Relaxed structures: BiVTe4

In BiVTe4, every Te atom was replaced by S or Se. Each began in the structure of BiVTe4, and the atoms and the lattice relaxed within its symmetry.

BiVS4 (P-6m2), spin-polarized, relaxed in PBE+D3(BJ) (VASP):
{"group": "P-6m2", "cell": {"a": 3.408, "c": 11.967}, "sites": [["Bi", "1d", "1/3", "2/3", 0.5], ["S", "2g", 0, 0, 0.3435], ["S", "2h", "1/3", "2/3", 0.1178], ["V", "1a", 0, 0, 0]]}
